Computed properties of Au2Ni3In2 (Cm)

Au2Ni3In2 was built from Au2Ni3Sn2 (Cm; itself made from Ni3Sn4 by substitution) by replacing Sn by In.

We optimised the atoms and lattice with plane-wave PBE in VASP, keeping the symmetry. For comparison we relaxed it with the machine-learned potential MACE-MPA-0.

Computing times, on virtual CPUs of a shared server
Method | k-points | One run
PBE (VASP) | 9×9×7 | 2.7 min on 4 CPUs
r2SCAN (VASP) | 9×9×7 | 8.6 min on 8 CPUs
MACE-MPA-0 | n/a | under 1 s on 1 CPU
One run is the wall time to compute the 7-atom cell from scratch, at fixed geometry with those k-points, plus any analysis of its bands, orbitals and charges, which differs between methods.

The density of states is a broadened average over interpolated bands, and can be 20% or more from the value at the Fermi level itself. The properties listed below are for a state with no moment on Ni.

Property | Method and value
Formation energy (eV/atom) | PBE gives −0.039, MACE-MPA-0 gives −0.031
Volume per atom (Å³) | PBE gives 16.94, MACE-MPA-0 gives 17.06
Bulk modulus (GPa) | MACE-MPA-0 gives 90
Density of states at E_F (states/eV per atom) | PBE gives 0.60

It has no band gap in PBE, and the states at the Fermi level are mainly Ni d. Local-orbital LDA in the program SIESTA disagrees on the volume per atom, giving 15.57 Å³.

At 0 K, MACE-MPA-0 finds no imaginary vibration in a supercell of 56 atoms.

The crystal is monoclinic (Cm). Its primitive cell in JSON:
{"lattice_angstrom": [[-2.0472, 2.1693, -5.4046], [2.0472, 2.1693, -5.4046], [0.0, -5.3748, 0.0368]], "species": ["Ni", "Ni", "Ni", "In", "In", "Au", "Au"], "fractional": [[0.9951, 0.9951, 0.9758], [0.2075, 0.2075, 0.3535], [0.7845, 0.7845, 0.6653], [0.5531, 0.5531, 0.2851], [0.1864, 0.1864, 0.8383], [0.4381, 0.4381, 0.663], [0.8353, 0.8353, 0.2189]]}